Relaxed structures: Sr2ZrSnO6

In Sr2ZrSnO6, every Sr atom was replaced by Ca, Ba or Pb. Each began in the structure of Sr2ZrSnO6, and the atoms and the lattice relaxed within its symmetry.

Sr2ZrSnO6 (I4/m), unstable to distortion according to a learned potential, relaxed in PBEsol (GPAW):
{"group": "I4/m", "cell": {"a": 5.71, "c": 8.24}, "sites": [["O", "4e", 0, 0, 0.2507], ["O", "8h", 0.1954, 0.6975, 0.5], ["Sn", "2b", 0, 0, 0.5], ["Sr", "4d", 0, 0.5, 0.25], ["Zr", "2a", 0, 0, 0]]}

Ca2ZrSnO6 (I4/m), unstable to distortion according to a learned potential, relaxed in PBEsol (GPAW):
{"group": "I4/m", "cell": {"a": 5.601, "c": 8.123}, "sites": [["Ca", "4d", 0, 0.5, 0.25], ["O", "4e", 0, 0, 0.2511], ["O", "8h", 0.1754, 0.6778, 0.5], ["Sn", "2b", 0, 0, 0.5], ["Zr", "2a", 0, 0, 0]]}

Pb2ZrSnO6 (I4/m), unstable to distortion according to a learned potential, relaxed in PBEsol (GPAW):
{"group": "I4/m", "cell": {"a": 5.738, "c": 8.272}, "sites": [["O", "4e", 0, 0, 0.2509], ["O", "8h", 0.1987, 0.7012, 0.5], ["Pb", "4d", 0, 0.5, 0.25], ["Sn", "2b", 0, 0, 0.5], ["Zr", "2a", 0, 0, 0]]}
